Relaxed structures: In5Al3P4As4

In In5Al3P4As4, every In atom was replaced by Ga or Sb. Each began in the structure of In5Al3P4As4, and the atoms and the lattice relaxed within its symmetry.

Ga5Al3P4As4 (P1), held on the lattice of In5Al3P4As4, relaxed in PBEsol:
16
Lattice="0.0006 -4.1161 -0.0022 8.9557 2.0568 -0.0124 0.4453 2.0636 10.7003" pbc="T T T"
P 1.413 -2.058 0.329
Ga 5.615 0 1.364
As 7.065 -2.058 1.661
Ga 2.386 -2.057 2.645
P 3.769 0.001 3
Ga 7.961 2.059 4.033
As 0.455 -2.055 4.349
Ga 4.734 0.002 5.307
P 6.118 2.06 5.674
Ga 1.363 -2.055 6.713
As 2.812 0.004 7.022
Al 7.09 2.061 7.98
P 8.466 0.003 8.343
Al 3.713 0.004 9.399
As 5.161 2.063 9.688
Al 0.483 2.063 10.666
